Relaxed structures: Ag2HgBr2I2

In Ag2HgBr2I2, every Ag atom was replaced by Li, Na or Cu. Each began in the structure of Ag2HgBr2I2, and the atoms and the lattice relaxed within its symmetry.

Ag2HgBr2I2 (P1), relaxed in HSE03+SOC (our DFT code):
7
Lattice="2.4274 -5.7306 -0.0003 2.4772 1.0647 5.7785 -7.7378 0.0235 0.0447" pbc="T T T"
Ag -0.011 -0.023 0.033
I -5.041 -0.413 0.862
I 0.963 -4.57 2.182
Hg -5.256 -2.313 2.897
Br -2.78 -2.897 3.743
Ag -1.367 -0.64 4.394
Br 1.23 -1.247 4.996

Ag2HgBr2I2 (P1), relaxed in WC (SIESTA):
7
Lattice="2.3004 -5.4961 0.0066 2.4901 1.0744 5.6344 -7.4705 -0.0357 -0.0773" pbc="T T T"
I -4.837 -0.261 0.754
I 0.805 -4.344 2.075
Hg -5.033 -2.234 2.731
Br -2.513 -2.858 3.412
Ag -1.247 -0.63 4.234
Br 1.233 -1.272 5.047
Ag 2.448 1.037 5.609

Li2HgBr2I2 (P1), relaxed in PBEsol (our DFT code):
7
Lattice="2.2937 -5.4603 0.0076 2.3948 1.0293 5.5007 -7.4108 -0.0196 0.0201" pbc="T T T"
I -4.854 -0.315 0.724
I 0.896 -4.451 2.109
Hg -5.071 -2.204 2.716
Br -2.58 -2.764 3.586
Li -1.221 -0.759 4.23
Br 1.157 -1.131 4.894
Li 4.606 -4.437 5.381

Li2HgBr2I2 (P1), relaxed in r2SCAN (our DFT code):
7
Lattice="2.3279 -5.5276 0.01 2.4228 1.0364 5.5898 -7.5229 -0.0204 0.0319" pbc="T T T"
I -4.943 -0.348 0.742
I 0.943 -4.52 2.161
Hg -5.152 -2.237 2.757
Br -2.648 -2.782 3.697
Li -1.241 -0.777 4.31
Br 1.168 -1.125 4.937
Li 4.663 -4.496 5.467

Li2HgBr2I2 (P1), relaxed in HSE03+SOC (our DFT code):
7
Lattice="2.3678 -5.6037 0.0051 2.4099 1.0327 5.6215 -7.5503 0.0222 0.0537" pbc="T T T"
I -4.963 -0.383 0.766
I 1.003 -4.579 2.18
Hg -5.168 -2.235 2.806
Br -2.685 -2.78 3.769
Li -1.26 -0.774 4.337
Br 1.164 -1.116 4.912
Li 4.696 -4.57 5.496

Na2HgBr2I2 (P1), relaxed in PBEsol (our DFT code):
7
Lattice="2.3986 -5.8369 -0.0156 2.5861 1.1572 5.8977 -7.8343 -0.0567 -0.046" pbc="T T T"
I -5.023 -0.368 0.947
I 0.883 -4.451 2.262
Hg -5.335 -2.362 2.839
Br -2.839 -2.987 3.574
Na -1.288 -0.804 4.453
Br 1.374 -1.366 5.15
Na 2.494 1.125 5.811

Na2HgBr2I2 (P1), relaxed in r2SCAN (our DFT code):
7
Lattice="2.4018 -5.8269 -0.0135 2.6105 1.1615 5.948 -8.0046 -0.122 0.0093" pbc="T T T"
I -5.186 -0.438 0.973
I 0.917 -4.5 2.308
Hg -5.497 -2.421 2.901
Br -2.977 -2.986 3.714
Na -1.341 -0.842 4.539
Br 1.353 -1.335 5.17
Na 2.515 1.126 5.845

Na2HgBr2I2 (P1), relaxed in HSE03+SOC (our DFT code):
7
Lattice="2.4857 -6.004 0.0139 2.5572 1.1098 5.9445 -8.1182 -0.0578 0.1186" pbc="T T T"
I -5.273 -0.54 1.09
I 0.994 -4.667 2.349
Hg -5.605 -2.485 3.043
Br -3.107 -3.05 3.89
Na -1.425 -0.867 4.569
Br 1.307 -1.364 5.112
Na 4.982 -4.909 5.853

Cu2HgBr2I2 (P1), relaxed in PBEsol (our DFT code):
7
Lattice="2.312 -5.4004 0.0102 2.3549 0.9905 5.4759 -7.0988 0.1374 -0.0899" pbc="T T T"
Cu -0.032 -0.002 0.006
I -4.671 -0.25 0.499
I 0.987 -4.501 2.028
Hg -4.724 -2.047 2.622
Br -2.277 -2.665 3.584
Cu -1.153 -0.569 4.108
Br 1.123 -1.012 4.825

Cu2HgBr2I2 (P1), relaxed in r2SCAN (our DFT code):
7
Lattice="2.3419 -5.4697 0.0134 2.3954 1.0044 5.5445 -7.218 0.1275 -0.09" pbc="T T T"
Cu -0.034 -0.004 0
I -4.766 -0.28 0.51
I 1.024 -4.556 2.067
Hg -4.806 -2.085 2.653
Br -2.339 -2.694 3.638
Cu -1.17 -0.583 4.164
Br 1.142 -1.021 4.874

Cu2HgBr2I2 (P1), relaxed in HSE03+SOC (our DFT code):
7
Lattice="2.3564 -5.5273 0.0035 2.3839 1.0133 5.5544 -7.3172 0.1057 -0.0287" pbc="T T T"
I -4.828 -0.337 0.594
I 1.036 -4.582 2.087
Hg -4.925 -2.138 2.715
Br -2.465 -2.715 3.684
Cu -1.223 -0.611 4.205
Br 1.141 -1.043 4.847
Cu 2.355 1.012 5.547

Cu2HgBr2I2 (P1), relaxed in WC (SIESTA):
7
Lattice="2.2894 -5.3603 0.0168 2.3807 0.9967 5.4492 -7.1415 0.0887 -0.0965" pbc="T T T"
I -4.7 -0.237 0.518
I 0.925 -4.424 2.016
Hg -4.754 -2.055 2.643
Br -2.27 -2.702 3.472
Cu -1.144 -0.607 4.085
Br 1.124 -1.06 4.884
Cu 4.615 -4.364 5.428

Na2HgBr2I2 (P1), held on the lattice of Ag2HgBr2I2, relaxed in HSE06 (our DFT code):
7
Lattice="2.4288 -5.734 -0.0011 2.478 1.0658 5.7796 -7.7417 0.0237 0.0454" pbc="T T T"
Na -3.581 -3.322 0.072
I -4.742 -0.406 0.413
I 1.614 -4.365 2.197
Hg -5.182 -1.693 2.772
Br -2.679 -2.725 3.474
Na 3.149 -4.141 5.096
Br 1.581 -1.19 5.087

Na2HgBr2I2 (P1), held on the lattice of Ag2HgBr2I2, relaxed in PBEsol (our DFT code):
7
Lattice="2.3318 -5.5119 -0.0002 2.4334 1.0466 5.649 -7.4889 -0.001 -0.0002" pbc="T T T"
Na -3.453 -3.189 0.079
I -4.682 -0.439 0.244
I 1.479 -4.271 2.238
Hg -5.036 -1.613 2.658
Br -2.497 -2.629 3.235
Na 3.072 -3.903 4.995
Br 1.651 -1.118 5.077

Na2HgBr2I2 (P1), held on the lattice of Ag2HgBr2I2, relaxed in r2SCAN (our DFT code):
7
Lattice="2.3537 -5.5857 0.0025 2.5035 1.0778 5.7458 -7.6533 -0.0408 -0.015" pbc="T T T"
Na -3.579 -3.275 0.014
I -4.728 -0.452 0.294
I 1.566 -4.299 2.222
Hg -5.137 -1.65 2.703
Br -2.594 -2.709 3.346
Na 3.109 -3.951 5.089
Br 1.635 -1.137 5.133

Na2HgBr2I2 (P1), held on the lattice of Ag2HgBr2I2, relaxed in HSE03+SOC (our DFT code):
7
Lattice="2.4274 -5.7312 -0.0006 2.4771 1.0649 5.7784 -7.7374 0.0237 0.0448" pbc="T T T"
Na -3.57 -3.305 0.063
I -4.745 -0.398 0.423
I 1.592 -4.369 2.209
Hg -5.183 -1.715 2.766
Br -2.671 -2.723 3.466
Na 3.154 -4.137 5.093
Br 1.59 -1.187 5.085
